Crystal record: Ba2YMn3O7 (Pmmm)

The starting structure is Materials Project mp-1048321.

VASP relaxed the atoms and the lattice in PBE+U, with PBE PAW potentials (O, Mn_pv, Y_sv, Ba_sv_GW), a 520 eV cutoff, Gaussian smearing of 0.05 eV, U = 3.9 eV on Mn d and 6×6×2 k-points along the computed cell's own vectors. r2SCAN was run once at that geometry, with no U, from the same starting spins. The spins are collinear and spin–orbit coupling is left out, so no moment has an orbital part. An atom's moment is the part within a sphere round it, so the atoms' moments needn't add up to the cell's. In a test, such moments on V to Ni lay typically 0.2 to 0.4 μB from measured ordered moments. In a test, a search of spin orders like the one below ended with antiparallel spins for three in four known antiferromagnets, and with parallel ones for seven in eight ferromagnets.

Computing times, on virtual CPUs of a shared server
Method | k-points | Work | Runs | Total CPU time
PBE+U (VASP) | 6×6×2 | 1 cell of 13 atoms, relaxed | 8 | 5.9 h
r2SCAN (VASP) | 6×6×2 | 1 cell of 13 atoms, fixed geometry | 1 | 33 min
A total includes any relaxation, mostly from another method's geometry, and further runs for band edges, spin states, other properties or references, whose cells and meshes can differ.

In a metal, r2SCAN tends to overstate moments. The PBE+U formation energy is against the pure elements, each relaxed by the same method but with no U on Mn. It includes the fitted corrections of Wang et al. (2021) that the Materials Project uses: −0.687 eV for each O and −1.668 eV for each Mn. In a test on known compounds, such values lay typically 0.05 eV per atom from measured enthalpies, and over 0.18 in one case of ten. It doesn't show whether the crystal is stable against other compounds.

The crystal is orthorhombic (Pmmm). Its 13-atom cell in fractional coordinates:
a, b, c = 3.923, 4.083, 11.85 Å; α, β, γ = 90°, 90°, 90°
O 0.5 0.5 0.5
O 0 0 0.1176
O 0 0 0.8824
O 0.5 0.5 0.1209
O 0.5 0.5 0.8791
O 0.5 0 0.3325
O 0.5 0 0.6675
Mn 0.5 0 0.1531
Mn 0.5 0 0.8469
Mn 0.5 0 0.5
Y 0 0.5 0
Ba 0 0.5 0.3162
Ba 0 0.5 0.6838

Spin moments in μB, in the same order of atoms:
PBE+U: −0.01 0.01 0.01 0.01 0.01 0.03 0.03 4.35 4.35 4.21 0.02 0.00 0.00
r2SCAN: 0.00 0.06 0.06 0.05 0.05 0.07 0.07 4.18 4.18 3.66 0.02 0.00 0.00

Net spin moment of the 13-atom cell: PBE+U gives 13.69 μB, r2SCAN gives 12.94 μB
Formation energy: PBE+U gives −2.672 eV/atom
Volume: PBE+U gives 14.60 Å³ per atom

In PBE+U the state given has parallel spins, and no gap or one of under 0.1 eV. Its spins started with sizes of 5 μB on Mn. The crystal was first relaxed from a start with parallel spins, and two other patterns of signs were then tried at that geometry. The first state is the one given. The nearest other had antiparallel spins that cancel, and lay 6 meV per atom of Mn above it. So small a difference leaves the true order open. The relaxation kept the symmetry of the atoms and their starting spins. Any distortions of under 0.02 Å were then averaged out. r2SCAN reached another spin state than PBE+U did.